Computed properties of HfAgSn (F-43m)

This crystal was modelled from HfPtSn (F-43m) by replacing Pt by Ag.

How was it computed?
PBEsol: plane-wave DFT (Quantum ESPRESSO), gave the structure
SevenNet-0: machine-learned potential, relaxed for itself
LAK: meta-GGA DFT (VASP), relaxed for itself
PBE: plane-wave DFT (ABINIT), relaxed for itself

Computing times, on virtual CPUs of a shared server
Method | k-points | One run
PBEsol (Quantum ESPRESSO) | 10×10×10 | 2.4 min on 2 CPUs
PBE (ABINIT) | 10×10×10 | not given
LAK (VASP) | 10×10×10 | not given
SevenNet-0 | n/a | under 1 s on 1 CPU
One run is the wall time to compute the 3-atom cell from scratch, at fixed geometry with those k-points, plus any analysis of its bands, orbitals and charges, which differs between methods.

A machine-learned potential finds that this structure, once disturbed, distorts and gains at least 335 meV per atom. The density of states is a broadened average over interpolated bands, and can be 20% or more from the value at the Fermi level itself. The Fermi velocity is from interpolated bands, which at times puts it 10 to 20% too low.

Where are the atoms?
data_HfAgSn
_symmetry_space_group_name_H-M 'F-43m'
_symmetry_Int_Tables_number 216
_cell_length_a 6.588
_cell_length_b 6.588
_cell_length_c 6.588
_cell_angle_alpha 90
_cell_angle_beta 90
_cell_angle_gamma 90
loop_
_atom_site_label
_atom_site_fract_x
_atom_site_fract_y
_atom_site_fract_z
Sn1 0 0 0
Hf1 0.25 0.25 0.25
Ag1 0 0 0.5

What does the calculation predict?
Property | PBEsol | SevenNet-0 | LAK | PBE
Formation energy (eV/atom) | 0.188 | 0.204 | 0.319 | n/a
Volume per atom (Å³) | 23.82 | 25.31 | 26.31 | 25.12
Density of states at E_F (states/eV per atom) | 0.54 | n/a | 0.50 | 0.57
Highest phonon at Γ (cm⁻¹) | n/a | 138 | n/a | n/a
Mean Fermi velocity (10⁵ m/s) | 5.1 | n/a | 4.9 | 4.8

It has no band gap in PBEsol, and the states at the Fermi level are mainly Hf d and Sn p.

What is known of its stability?
At 0 K, PBEsol in the program VASP finds it unstable against strain. In PBEsol it is unstable against its elements.